Relaxed structures: Mn2HgTe3

In Mn2HgTe3, the spins of the Mn atoms were started parallel, alternating in sign from one plane of Mn to the next, or absent. Indices refer to the conventional cell of the ordered crystal (I-4m2). On the cubic axes of the simpler crystal in which Mn and Hg aren't told apart, (100) is of the type {110} and (110) is of the type {100}. The atoms, the lattice and the sizes of the moments relaxed in each state.

Mn2HgTe3 (I-4m2), spins ferromagnetic, relaxed in PBEsol (VASP):
{"group": "I-4m2", "cell": {"a": 4.496, "c": 18.739}, "sites": [["Hg", "2a", 0, 0, 0], ["Mn", "4e", 0, 0, 0.3306], ["Te", "2c", 0, 0.5, 0.25], ["Te", "4f", 0, 0.5, 0.5908]]}

Mn2HgTe3 (I-4m2), spins ferromagnetic, relaxed in r2SCAN (VASP):
{"group": "I-4m2", "cell": {"a": 4.564, "c": 19.139}, "sites": [["Hg", "2a", 0, 0, 0], ["Mn", "4e", 0, 0, 0.3315], ["Te", "2c", 0, 0.5, 0.25], ["Te", "4f", 0, 0.5, 0.5888]]}

Mn2HgTe3 (I-4m2), spins ferromagnetic, relaxed in PBE (CP2K):
{"group": "I-4m2", "cell": {"a": 4.602, "c": 19.286}, "sites": [["Hg", "2a", 0, 0, 0], ["Mn", "4e", 0, 0, 0.3308], ["Te", "2c", 0, 0.5, 0.25], ["Te", "4f", 0, 0.5, 0.5904]]}

Mn2HgTe3 (I-4m2), spins alternating (100) planes, relaxed in PBEsol (VASP):
{"group": "I-4m2", "cell": {"a": 4.491, "c": 18.451}, "sites": [["Hg", "2a", 0, 0, 0], ["Mn", "4e", 0, 0, 0.3288], ["Te", "2d", 0, 0.5, 0.75], ["Te", "4f", 0, 0.5, 0.0921]]}

Mn2HgTe3 (I-4m2), spins alternating (100) planes, relaxed in PBE (CP2K):
{"group": "I-4m2", "cell": {"a": 4.589, "c": 19.098}, "sites": [["Hg", "2a", 0, 0, 0], ["Mn", "4e", 0, 0, 0.3296], ["Te", "2d", 0, 0.5, 0.75], ["Te", "4f", 0, 0.5, 0.0915]]}

Mn2HgTe3 (started in I-4m2), spins alternating (110) planes, relaxed in PBEsol (VASP):
{"group": "F222", "cell": {"a": 6.216, "b": 6.324, "c": 18.712}, "sites": [["Hg", "4a", 0, 0, 0], ["Mn", "8g", 0, 0, 0.3293], ["Te", "4c", 0.25, 0.25, 0.25], ["Te", "8h", 0.25, 0.25, 0.5925]]}

Mn2HgTe3 (I-4m2), no spin, relaxed in PBEsol (VASP) (doubtful):
{"group": "I-4m2", "cell": {"a": 4.112, "c": 18.759}, "sites": [["Hg", "2a", 0, 0, 0], ["Mn", "4e", 0, 0, 0.3193], ["Te", "2c", 0, 0.5, 0.25], ["Te", "4f", 0, 0.5, 0.6089]]}

Mn2HgTe3 (I-4m2), no spin, relaxed in r2SCAN (VASP):
{"group": "I-4m2", "cell": {"a": 4.159, "c": 18.926}, "sites": [["Hg", "2a", 0, 0, 0], ["Mn", "4e", 0, 0, 0.32], ["Te", "2c", 0, 0.5, 0.25], ["Te", "4f", 0, 0.5, 0.6077]]}
